Relaxed structures: MnZnTe2

In MnZnTe2, every Mn atom was replaced by Fe, Ni or Cd. Each began in the structure of MnZnTe2, and the atoms and the lattice relaxed within its symmetry.

CdZnTe2 (R3m), held on the lattice of MnZnTe2, relaxed in LDA:
{"group": "R3m", "cell": {"a": 4.274, "c": 21.064}, "sites": [["Cd", "3a", 0, 0, 0.0023], ["Te", "3a", 0, 0, 0.1301], ["Te", "3a", 0, 0, 0.6191], ["Zn", "3a", 0, 0, 0.4986]]}
